Relaxed structures: HfRu4Zn2Ge

In HfRu4Zn2Ge, every Ru atom was replaced by Fe, Co, Ni or Os. Each began in the structure of HfRu4Zn2Ge, and the atoms and the lattice relaxed within its symmetry.

HfRu4Zn2Ge (P4/mmm), relaxed in PBEsol (our DFT code):
{"group": "P4/mmm", "cell": {"a": 4.282, "c": 6.124}, "sites": [["Ge", "1d", 0.5, 0.5, 0.5], ["Hf", "1a", 0, 0, 0], ["Ru", "4i", 0, 0.5, 0.268], ["Zn", "1b", 0, 0, 0.5], ["Zn", "1c", 0.5, 0.5, 0]]}

HfRu4Zn2Ge (P4/mmm), relaxed in vdW-DF2 (VASP):
{"group": "P4/mmm", "cell": {"a": 4.458, "c": 6.345}, "sites": [["Ge", "1d", 0.5, 0.5, 0.5], ["Hf", "1a", 0, 0, 0], ["Ru", "4i", 0, 0.5, 0.2662], ["Zn", "1b", 0, 0, 0.5], ["Zn", "1c", 0.5, 0.5, 0]]}

HfRu4Zn2Ge (P4/mmm), relaxed in HSE06 (our DFT code):
{"group": "P4/mmm", "cell": {"a": 4.301, "c": 6.139}, "sites": [["Ge", "1d", 0.5, 0.5, 0.5], ["Hf", "1a", 0, 0, 0], ["Ru", "4i", 0, 0.5, 0.2684], ["Zn", "1b", 0, 0, 0.5], ["Zn", "1c", 0.5, 0.5, 0]]}

HfRu4Zn2Ge (P4/mmm), relaxed in WC (SIESTA):
{"group": "P4/mmm", "cell": {"a": 4.296, "c": 6.137}, "sites": [["Ge", "1d", 0.5, 0.5, 0.5], ["Hf", "1a", 0, 0, 0], ["Ru", "4i", 0, 0.5, 0.2666], ["Zn", "1b", 0, 0, 0.5], ["Zn", "1c", 0.5, 0.5, 0]]}

HfFe4Zn2Ge (P4/mmm), spin-polarized, relaxed in PBEsol (our DFT code) (doubtful: it relaxed to a cell whose proportions differ from the given one's by over 8%):
{"group": "P4/mmm", "cell": {"a": 4.101, "c": 5.887}, "sites": [["Fe", "4i", 0, 0.5, 0.2751], ["Ge", "1d", 0.5, 0.5, 0.5], ["Hf", "1a", 0, 0, 0], ["Zn", "1b", 0, 0, 0.5], ["Zn", "1c", 0.5, 0.5, 0]]}

HfFe4Zn2Ge (P4/mmm), spin-polarized, relaxed in vdW-DF2 (VASP) (doubtful: it relaxed to a cell whose proportions differ from the given one's by over 8%):
{"group": "P4/mmm", "cell": {"a": 4.263, "c": 6.12}, "sites": [["Fe", "4i", 0, 0.5, 0.2738], ["Ge", "1d", 0.5, 0.5, 0.5], ["Hf", "1a", 0, 0, 0], ["Zn", "1b", 0, 0, 0.5], ["Zn", "1c", 0.5, 0.5, 0]]}

HfCo4Zn2Ge (P4/mmm), relaxed in PBEsol (our DFT code):
{"group": "P4/mmm", "cell": {"a": 4.014, "c": 6.028}, "sites": [["Co", "4i", 0, 0.5, 0.2701], ["Ge", "1d", 0.5, 0.5, 0.5], ["Hf", "1a", 0, 0, 0], ["Zn", "1b", 0, 0, 0.5], ["Zn", "1c", 0.5, 0.5, 0]]}

HfCo4Zn2Ge (P4/mmm), relaxed in vdW-DF2 (VASP):
{"group": "P4/mmm", "cell": {"a": 4.164, "c": 6.292}, "sites": [["Co", "4i", 0, 0.5, 0.2682], ["Ge", "1d", 0.5, 0.5, 0.5], ["Hf", "1a", 0, 0, 0], ["Zn", "1b", 0, 0, 0.5], ["Zn", "1c", 0.5, 0.5, 0]]}

HfNi4Zn2Ge (P4/mmm), relaxed in PBEsol (our DFT code):
{"group": "P4/mmm", "cell": {"a": 4.099, "c": 6.019}, "sites": [["Ge", "1d", 0.5, 0.5, 0.5], ["Hf", "1a", 0, 0, 0], ["Ni", "4i", 0, 0.5, 0.2721], ["Zn", "1b", 0, 0, 0.5], ["Zn", "1c", 0.5, 0.5, 0]]}

HfNi4Zn2Ge (P4/mmm), relaxed in vdW-DF2 (VASP):
{"group": "P4/mmm", "cell": {"a": 4.304, "c": 6.217}, "sites": [["Ge", "1d", 0.5, 0.5, 0.5], ["Hf", "1a", 0, 0, 0], ["Ni", "4i", 0, 0.5, 0.266], ["Zn", "1b", 0, 0, 0.5], ["Zn", "1c", 0.5, 0.5, 0]]}

HfOs4Zn2Ge (P4/mmm), relaxed in PBEsol (our DFT code):
{"group": "P4/mmm", "cell": {"a": 4.303, "c": 6.196}, "sites": [["Ge", "1d", 0.5, 0.5, 0.5], ["Hf", "1a", 0, 0, 0], ["Os", "4i", 0, 0.5, 0.2704], ["Zn", "1b", 0, 0, 0.5], ["Zn", "1c", 0.5, 0.5, 0]]}

HfOs4Zn2Ge (P4/mmm), relaxed in vdW-DF2 (VASP):
{"group": "P4/mmm", "cell": {"a": 4.479, "c": 6.402}, "sites": [["Ge", "1d", 0.5, 0.5, 0.5], ["Hf", "1a", 0, 0, 0], ["Os", "4i", 0, 0.5, 0.2686], ["Zn", "1b", 0, 0, 0.5], ["Zn", "1c", 0.5, 0.5, 0]]}

HfOs4Zn2Ge (P4/mmm), relaxed in HSE06 (our DFT code):
{"group": "P4/mmm", "cell": {"a": 4.331, "c": 6.182}, "sites": [["Ge", "1d", 0.5, 0.5, 0.5], ["Hf", "1a", 0, 0, 0], ["Os", "4i", 0, 0.5, 0.272], ["Zn", "1b", 0, 0, 0.5], ["Zn", "1c", 0.5, 0.5, 0]]}

HfOs4Zn2Ge (P4/mmm), relaxed in WC (SIESTA):
{"group": "P4/mmm", "cell": {"a": 4.317, "c": 6.198}, "sites": [["Ge", "1d", 0.5, 0.5, 0.5], ["Hf", "1a", 0, 0, 0], ["Os", "4i", 0, 0.5, 0.2683], ["Zn", "1b", 0, 0, 0.5], ["Zn", "1c", 0.5, 0.5, 0]]}

HfCo4Zn2Ge (P4/mmm), held on the lattice of HfRu4Zn2Ge, spin-polarized, relaxed in r2SCAN (our DFT code):
{"group": "P4/mmm", "cell": {"a": 4.303, "c": 6.147}, "sites": [["Co", "4i", 0, 0.5, 0.2734], ["Ge", "1d", 0.5, 0.5, 0.5], ["Hf", "1a", 0, 0, 0], ["Zn", "1b", 0, 0, 0.5], ["Zn", "1c", 0.5, 0.5, 0]]}

HfCo4Zn2Ge (P4/mmm), held on the lattice of HfRu4Zn2Ge, spin-polarized, relaxed in PBEsol (our DFT code):
{"group": "P4/mmm", "cell": {"a": 4.282, "c": 6.124}, "sites": [["Co", "4i", 0, 0.5, 0.2716], ["Ge", "1d", 0.5, 0.5, 0.5], ["Hf", "1a", 0, 0, 0], ["Zn", "1b", 0, 0, 0.5], ["Zn", "1c", 0.5, 0.5, 0]]}

HfCo4Zn2Ge (P4/mmm), held on the lattice of HfRu4Zn2Ge, spin-polarized, relaxed in vdW-DF2 (VASP) (doubtful):
{"group": "P4/mmm", "cell": {"a": 4.458, "c": 6.345}, "sites": [["Co", "4i", 0, 0.5, 0.2669], ["Ge", "1d", 0.5, 0.5, 0.5], ["Hf", "1a", 0, 0, 0], ["Zn", "1b", 0, 0, 0.5], ["Zn", "1c", 0.5, 0.5, 0]]}
